Relaxed structures: HfTa2Nb4N7

In HfTa2Nb4N7, one Ta atom in 6 was replaced by Pb or Bi. All runs used one cell of 42 atoms, in which the atoms and the lattice relaxed.

HfTa2Nb4N7 (C2/m), relaxed in PBE (VASP):
{"group": "C2/m", "cell": {"a": 10.34, "b": 3.094, "c": 9.629, "beta": 95.37}, "sites": [["Hf", "2a", 0, 0, 0], ["N", "2d", 0, 0.5, 0.5], ["N", "4i", 0.0661, 0, 0.7917], ["N", "4i", 0.1462, 0.5, 0.0635], ["N", "4i", 0.217, 0, 0.3788], ["Nb", "4i", 0.0825, 0.5, 0.2835], ["Nb", "4i", 0.2203, 0.5, 0.8434], ["Ta", "4i", 0.1364, 0, 0.5881]]}

HfTa2Nb4N7 (C2/m), relaxed in r2SCAN (VASP):
{"group": "C2/m", "cell": {"a": 10.303, "b": 3.082, "c": 9.642, "beta": 95.62}, "sites": [["Hf", "2a", 0, 0, 0], ["N", "2d", 0, 0.5, 0.5], ["N", "4i", 0.0636, 0, 0.7917], ["N", "4i", 0.1459, 0.5, 0.0619], ["N", "4i", 0.2159, 0, 0.3812], ["Nb", "4i", 0.0864, 0.5, 0.2822], ["Nb", "4i", 0.2201, 0.5, 0.8424], ["Ta", "4i", 0.1385, 0, 0.5914]]}

Pb substituting for Ta in HfTa2Nb4N7 (C2/m), 1 in 6, relaxed in PBE (VASP):
42
Lattice="5.1885 -4.7195 0.0311 -5.1885 -4.7195 -0.0311 0.8857 0 -9.6655" pbc="T T T"
N 2.329 -7.892 -9.08
N 2.277 -4.72 -9.066
N 2.329 -1.547 -9.08
Nb 3.529 -6.291 -8.184
Nb -1.508 -4.72 -8.153
Nb 3.529 -3.148 -8.184
N 5.143 -4.72 -7.894
N -0.034 -6.35 -7.59
N -0.034 -3.089 -7.59
Nb 1.536 -7.791 -7.016
Nb 1.536 -1.648 -7.016
Nb 1.483 -4.72 -6.943
N -2.601 -4.72 -6.111
N 2.733 -6.362 -6.012
N 2.733 -3.077 -6.012
Ta -0.987 -6.16 -5.636
Pb 4.507 -4.72 -5.642
Ta -0.987 -3.279 -5.636
N 0.477 -4.72 -4.818
N 0.533 -7.61 -4.651
N 0.533 -1.829 -4.651
Ta -3.221 -4.72 -3.979
Ta 1.869 -6.173 -3.941
Ta 1.869 -3.266 -3.941
N -1.904 -6.339 -3.622
N -1.904 -3.1 -3.622
N 3.384 -4.72 -3.504
Nb -0.653 -7.847 -2.74
Nb -0.583 -4.72 -2.745
Nb -0.653 -1.593 -2.74
N -4.32 -4.72 -2.181
N 0.883 -6.305 -2.017
N 0.883 -3.134 -2.017
Nb -2.759 -6.255 -1.52
Nb -2.759 -3.184 -1.52
Nb 2.446 -4.72 -1.44
N -1.451 -7.851 -0.636
N -1.449 -4.72 -0.604
N -1.451 -1.588 -0.636
Hf -5.152 -4.72 -0.118
Hf -0.025 -6.296 -0.01
Hf -0.025 -3.143 -0.01

Bi substituting for Ta in HfTa2Nb4N7 (C2/m), 1 in 6, relaxed in PBE (VASP):
42
Lattice="5.199 -4.706 0.0388 -5.199 -4.706 -0.0388 0.8732 0 -9.6588" pbc="T T T"
N 2.306 -7.868 -9.085
N 2.261 -4.706 -9.056
N 2.306 -1.544 -9.085
Nb 3.516 -6.29 -8.19
Nb -1.557 -4.706 -8.18
Nb 3.516 -3.122 -8.19
N 5.159 -4.706 -7.799
N -0.058 -6.337 -7.619
N -0.058 -3.075 -7.619
Nb 1.543 -7.748 -7.004
Nb 1.543 -1.664 -7.004
Nb 1.431 -4.706 -6.93
N -2.59 -4.706 -6.098
N 2.768 -6.36 -5.996
N 2.768 -3.052 -5.996
Ta -0.935 -6.101 -5.646
Bi 4.432 -4.706 -5.636
Ta -0.935 -3.311 -5.646
N 0.531 -4.706 -4.77
N 0.537 -7.66 -4.682
N 0.537 -1.752 -4.682
Ta -3.225 -4.706 -3.979
Ta 1.864 -6.216 -3.924
Ta 1.864 -3.196 -3.924
N -1.876 -6.317 -3.641
N -1.876 -3.095 -3.641
N 3.329 -4.706 -3.487
Nb -0.594 -4.706 -2.76
Nb -0.658 -7.833 -2.718
Nb -0.658 -1.579 -2.718
N -4.333 -4.706 -2.16
N 0.865 -6.273 -2.018
N 0.865 -3.139 -2.018
Nb -2.783 -6.26 -1.534
Nb -2.783 -3.152 -1.534
Nb 2.443 -4.706 -1.426
N -1.464 -7.835 -0.624
N -1.463 -4.706 -0.633
N -1.464 -1.576 -0.624
Hf -5.182 -4.706 -0.103
Hf -0.031 -6.278 -0.004
Hf -0.031 -3.133 -0.004

Bi substituting for Ta in HfTa2Nb4N7 (C2/m), 1 in 6, relaxed in r2SCAN (VASP):
42
Lattice="5.1849 -4.6947 0.0457 -5.1849 -4.6947 -0.0457 0.858 0 -9.6509" pbc="T T T"
N 2.276 -7.847 -9.079
N 2.241 -4.695 -9.087
N 2.276 -1.542 -9.079
Nb 3.473 -6.266 -8.173
Nb 3.473 -3.124 -8.173
Nb -1.567 -4.695 -8.148
N 5.127 -4.695 -7.79
N -0.056 -6.322 -7.594
N -0.056 -3.067 -7.594
Nb 1.557 -7.717 -6.998
Nb 1.491 -4.695 -6.955
Nb 1.557 -1.673 -6.998
N -2.644 -4.695 -6.064
N 2.775 -6.327 -5.982
N 2.775 -3.062 -5.982
Ta -0.966 -6.065 -5.636
Bi 4.465 -4.695 -5.626
Ta -0.966 -3.324 -5.636
N 0.519 -4.695 -4.801
N 0.522 -7.625 -4.66
N 0.522 -1.765 -4.66
Ta 1.845 -6.186 -3.922
Ta -3.206 -4.695 -3.948
Ta 1.845 -3.203 -3.922
N -1.882 -6.321 -3.651
N -1.882 -3.068 -3.651
N 3.306 -4.695 -3.532
Nb -0.605 -4.695 -2.763
Nb -0.703 -7.842 -2.718
Nb -0.703 -1.548 -2.718
N -4.342 -4.695 -2.156
N 0.857 -6.284 -2.021
N 0.857 -3.106 -2.021
Nb -2.759 -6.219 -1.534
Nb -2.759 -3.17 -1.534
Nb 2.45 -4.695 -1.448
N -1.446 -7.816 -0.625
N -1.441 -4.695 -0.608
N -1.446 -1.574 -0.625
Hf -5.166 -4.695 -0.099
Hf -0.035 -6.262 -0.014
Hf -0.035 -3.127 -0.014
